Hexagonal K3Mo2O7Cl from first principles

This crystal was derived from K3Mo2O7Br (P63/mmc) by replacing Br by Cl.

Method
Structure relaxed by PBEsol in the program VASP. Also run on that structure: the hybrid HSE03 (VASP) and TPSS (VASP). Relaxed separately: the machine-learned potential PET-OMat-S.

Computing times, on virtual CPUs of a shared server
Method | k-points | One run
PBEsol (VASP) | 4×4×1 | 5.2 min on 1 CPU
TPSS (VASP) | 4×4×1 | 7.9 min on 4 CPUs
HSE03 (VASP) | 2×2×1 | 9 min on 4 CPUs
PET-OMat-S | n/a | under 1 s on 1 CPU
One run is the wall time to compute the 26-atom cell from scratch, at fixed geometry with those k-points, plus any analysis of its bands, orbitals and charges, which differs between methods.

Properties
Property | Method and value
Band gap (eV) | PBEsol gives 3.32, HSE03 gives 4.37, TPSS gives 3.51
Formation energy (eV/atom) | PBEsol gives −2.100
Volume per atom (Å³) | PBEsol gives 18.16, PET-OMat-S gives 19.43
Bulk modulus (GPa) | PBEsol gives 28, PET-OMat-S gives 25
Harmonic-mean electron mass (m_e) | TPSS gives 3.334
Harmonic-mean hole mass (m_e) | TPSS gives 8.60
Long-wavelength refractive index | PBEsol gives 1.72
Shear modulus (GPa) | PBEsol gives 11, PET-OMat-S gives 10

In PBEsol the gap is direct; the valence edge is mainly Cl p; the conduction edge is mainly Mo d and O p.

Stability
At 0 K, PBEsol finds no imaginary vibration at the zone centre.

Structure
data_K3Mo2O7Cl
_symmetry_space_group_name_H-M 'P63/mmc'
_symmetry_Int_Tables_number 194
_cell_length_a 5.931
_cell_length_b 5.931
_cell_length_c 15.495
_cell_angle_alpha 90
_cell_angle_beta 90
_cell_angle_gamma 120
loop_
_atom_site_label
_atom_site_fract_x
_atom_site_fract_y
_atom_site_fract_z
O1 0.1591 0.3182 0.0907
O2 0 0 0.25
K1 0.6667 0.3333 0.0463
K2 0.3333 0.6667 0.25
Cl1 0.6667 0.3333 0.25
Mo1 0 0 0.1294